Relaxed structures: Cu2ScAlSe4

In Cu2ScAlSe4, a fraction x of the Sc atoms was replaced by In. Every composition used one cell of 16 atoms with 2 of these sites, and the atoms and the lattice relaxed.

Cu2ScAlSe4 (Fmm2), relaxed in r2SCAN (VASP):
{"group": "Fmm2", "cell": {"a": 8.148, "b": 8.152, "c": 11.015}, "sites": [["Al", "4a", 0, 0, 0.5], ["Cu", "8b", 0.25, 0.25, 0.2499], ["Sc", "4a", 0, 0, 0.9999], ["Se", "8c", 0, 0.2354, 0.3697], ["Se", "8d", 0.2356, 0, 0.6304]]}

Cu2ScAlSe4 (Fmm2), relaxed in PBEsol (VASP):
{"group": "Fmm2", "cell": {"a": 8.108, "b": 8.109, "c": 10.911}, "sites": [["Al", "4a", 0, 0, 0.5], ["Cu", "8b", 0.25, 0.25, 0.25], ["Sc", "4a", 0, 0, 0], ["Se", "8c", 0, 0.2368, 0.3678], ["Se", "8d", 0.2369, 0, 0.6322]]}

Cu4ScInAl2Se8 (Amm2), relaxed in PBEsol (VASP):
{"group": "Amm2", "cell": {"a": 8.062, "b": 8.057, "c": 11.106}, "sites": [["Al", "2a", 0, 0, 0.499], ["Al", "2b", 0.5, 0, 0.001], ["Cu", "8f", 0.2521, 0.2499, 0.25], ["In", "2a", 0, 0, 0.0013], ["Sc", "2b", 0.5, 0, 0.4984], ["Se", "4c", 0.2366, 0, 0.3672], ["Se", "4c", 0.2654, 0, 0.8657], ["Se", "4d", 0, 0.234, 0.6359], ["Se", "4e", 0.5, 0.2377, 0.1311]]}

Cu2InAlSe4 (Fmm2), relaxed in r2SCAN (VASP):
{"group": "Fmm2", "cell": {"a": 8.051, "b": 8.053, "c": 11.35}, "sites": [["Al", "4a", 0, 0, 0.4999], ["Cu", "8b", 0.25, 0.25, 0.2501], ["In", "4a", 0, 0, 0], ["Se", "8c", 0, 0.2339, 0.3675], ["Se", "8d", 0.2338, 0, 0.6325]]}

Cu2InAlSe4 (Fmm2), relaxed in PBEsol (VASP):
{"group": "Fmm2", "cell": {"a": 8.019, "b": 8.023, "c": 11.268}, "sites": [["Al", "4a", 0, 0, 0.4999], ["Cu", "8b", 0.25, 0.25, 0.25], ["In", "4a", 0, 0, 0], ["Se", "8c", 0, 0.2346, 0.3653], ["Se", "8d", 0.2344, 0, 0.6347]]}
